Crystal record: V2PdSi2 (Immm)

This crystal was modelled from Ti2PdSi2 (Immm) by replacing Ti by V.

Structure relaxed by r2SCAN in our DFT code. Also run on that structure: RPA@r2SCAN (VASP). Relaxed separately: the hybrid HSE06 (our DFT code) and PBEsol (our DFT code).

Computing times, on virtual CPUs of a shared AMD EPYC server
Method | k-points | One run
r2SCAN (our DFT code) | 11×11×11 | 71 s on 1 CPU
PBEsol (our DFT code) | 11×11×11 | 54 s on 1 CPU
MS1 (VASP) | 11×11×11 | not given
r2SCAN+SOC (our DFT code) | 11×11×11 | 2.2 min on 1 CPU
HSE06 (our DFT code) | 9×9×9 | 1.7 min on 4 CPUs
HSE03 (our DFT code) | 9×9×9 | 92 s on 4 CPUs
RPA@r2SCAN (VASP) | n/a | not given
One run is the wall time to compute the 5-atom cell from scratch, at fixed geometry with those k-points, plus any analysis of its bands, orbitals and charges, which differs between methods. The RPA's time for a cell covers about twenty starts of its program, on the primitive cell and several k-meshes, which count as one run.

The RPA's numerical error is about 5 meV per atom in a crystal with a clear gap and 15 in one without, or at times three times that, so it doesn't resolve smaller differences. HSE06 tends to make a metal's bands too wide and its moments too large, so a GGA is often nearer to measurement. The density of states is a broadened average over interpolated bands, and can be 20% or more from the value at the Fermi level itself.

The crystal is orthorhombic (Immm). Its primitive cell in POSCAR format:
V2PdSi2
1.0
-1.8938 2.5482 3.5296
1.8938 -2.5482 3.5296
1.8938 2.5482 -3.5296
Si V Pd
2 2 1
Direct
0.2737 0 0.2737
0.7263 0 0.7263
0.3112 0.3112 0
0.6888 0.6888 0
0 0.5 0.5

Property | Method and value
Formation energy (eV/atom) | r2SCAN gives −0.432, HSE06 gives −0.503, PBEsol gives −0.484, RPA@r2SCAN gives −0.412
Volume per atom (Å³) | r2SCAN gives 13.63, HSE06 gives 13.52, PBEsol gives 13.46
Bulk modulus (GPa) | PBEsol gives 193
Density of states at E_F (states/eV per atom) | r2SCAN gives 0.58, HSE06 gives 0.32, PBEsol gives 0.69
Shear modulus (GPa) | PBEsol gives 76
Debye temperature from elasticity (K) | PBEsol gives 479
Highest phonon at Γ (cm⁻¹) | r2SCAN gives 516, HSE06 gives 504, PBEsol gives 520

It has no band gap in r2SCAN, and the states at the Fermi level are mainly V d. It has none in HSE06 or HSE03 either.

At 0 K, r2SCAN finds no imaginary vibration at the zone centre, though HSE06 finds almost no stiffness against one strain.